Ba4PtLi (C2/m)

Ba4PtLi was built from Ba4PtPd (C2/m) by replacing Pd by Li.

Method
r2SCAN: meta-GGA DFT, gave the structure
HSE06: hybrid DFT, relaxed for itself
PBEsol: plane-wave DFT, relaxed for itself

Computing times, on virtual CPUs of a shared AMD EPYC server
Method | k-points | One run
r2SCAN | 8×5×8 | 2.1 min on 1 CPU
PBEsol | 8×5×8 | 81 s on 1 CPU
r2SCAN+rVV10 | 8×5×8 | 94 s on 1 CPU
HSE06 | 7×4×7 | 2.1 min on 8 CPUs
One run is the wall time to compute the 6-atom cell from scratch, at fixed geometry with those k-points, plus any analysis of its bands, orbitals and charges, which differs between methods.

A machine-learned potential finds that this structure, once disturbed, distorts and gains at least 26 meV per atom. HSE06 tends to make a metal's bands too wide and its moments too large, so a GGA is often nearer to measurement. The density of states is a broadened average over interpolated bands, and can be 20% or more from the value at the Fermi level itself.

Structure
data_Ba4PtLi
_symmetry_space_group_name_H-M 'C2/m'
_symmetry_Int_Tables_number 12
_cell_length_a 16.722
_cell_length_b 4.628
_cell_length_c 9.119
_cell_angle_alpha 90
_cell_angle_beta 117.89
_cell_angle_gamma 90
loop_
_atom_site_label
_atom_site_fract_x
_atom_site_fract_y
_atom_site_fract_z
Li1 0 0 0
Ba1 0.1191 0 0.7412
Ba2 0.6205 0 0.3283
Pt1 0 0.5 0.5

Stability
At 0 K, PBEsol finds no imaginary vibration at the zone centre, though the machine-learned potential PET-OMat-S finds it unstable, with imaginary vibration in a supercell of 48 atoms (down to 44i cm⁻¹).

Properties
Formation energy (eV/atom): r2SCAN gives −0.288, HSE06 gives −0.299, PBEsol gives −0.235
Volume per atom (Å³): r2SCAN gives 51.97, HSE06 gives 52.72, PBEsol gives 47.93
Density of states at E_F (states/eV per atom): r2SCAN gives 0.86, HSE06 gives 0.69, PBEsol gives 0.86
Highest phonon at Γ (cm⁻¹): PBEsol gives 263

It has no band gap in r2SCAN, and the states at the Fermi level are mainly Ba d and Ba s. It has none in HSE06 either.